Tetragonal Cr2RhAu5 from first principles

This crystal was built from CrIr3 (Pm-3m) by replacing 83.3% of the Ir by Au in an ordered pattern, then replacing Ir by Rh.

How was it computed?
The DFT code relaxed the cell in r2SCAN, with the DFT code's soft PAW datasets, plane waves to 500 eV, Gaussian smearing of 0.1 eV. A copy was also relaxed with PBEsol and the machine-learned potential PET-OMat-S.

Computing times, on virtual CPUs of a shared AMD EPYC server
Method | k-points | One run
r2SCAN | 10×10×10 | 90 s on 2 CPUs
PBEsol | 10×10×10 | 96 s on 1 CPU
r2SCAN+rVV10 | 10×10×10 | 49 s on 2 CPUs
PET-OMat-S | n/a | under 1 s on 1 CPU
PBEsol+DMFT (w2dynamics) | 8×8×8 | not given
One run is the wall time to compute the 8-atom cell from scratch, at fixed geometry with those k-points, plus any analysis of its bands, orbitals and charges, which differs between methods. DMFT's k-points and times are for primitive cells, which can have fewer atoms, and one run covers its bands and all the iterations of its loop.

The density of states is a broadened average over interpolated bands, and can be 20% or more from the value at the Fermi level itself. Bulk Cr2RhAu5 was computed with parallel spins. At its relaxed geometry under PBEsol, the lower of two antiparallel starts ends about 40 meV per magnetic atom higher, and no other order was tried.

Where are the atoms?
The crystal is tetragonal (I4/mmm). Its primitive cell in fractional coordinates:
a, b, c = 5.699, 5.699, 5.699 Å; α, β, γ = 90.09°, 120.05°, 59.95°
Cr 0 0 0
Cr 0 0.5 0.5
Au 0.5 0 0.5
Au 0 0 0.5
Au 0 0.5 0
Au 0.5 0.5 0.5
Au 0.5 0 0
Rh 0.5 0.5 0

What does the calculation predict?
Formation energy (eV/atom): r2SCAN gives −0.038, PBEsol gives 0.110, PET-OMat-S gives 0.063
Spin moment per atom (μB): r2SCAN gives 1.04, PBEsol gives 1.01
Volume per atom (Å³): r2SCAN gives 16.35, PBEsol gives 15.81, PET-OMat-S gives 16.67
Bulk modulus (GPa): PBEsol gives 176, PET-OMat-S gives 123
Density of states at E_F (states/eV per atom): r2SCAN gives 0.55, PBEsol gives 0.68
Shear modulus (GPa): PBEsol gives 52, PET-OMat-S gives 36

It has no band gap in r2SCAN, and the states at the Fermi level are mainly Cr d and Rh d. Dynamical mean-field theory (PBEsol+DMFT in w2dynamics; U = 4.5 eV and J = 0.7 eV on Cr d; U = 4.5 eV and J = 0.67 eV on Rh d) describes the paramagnet at 600 K. Such results depend on U and J. The paramagnet is a bad metal, in which d electrons of Cr scatter too strongly to form quasiparticles, so it has no mass enhancement. It has unscreened d moments of up to 4.4 μB.

What is known of its stability?
At 0 K, r2SCAN finds no imaginary vibration at the zone centre.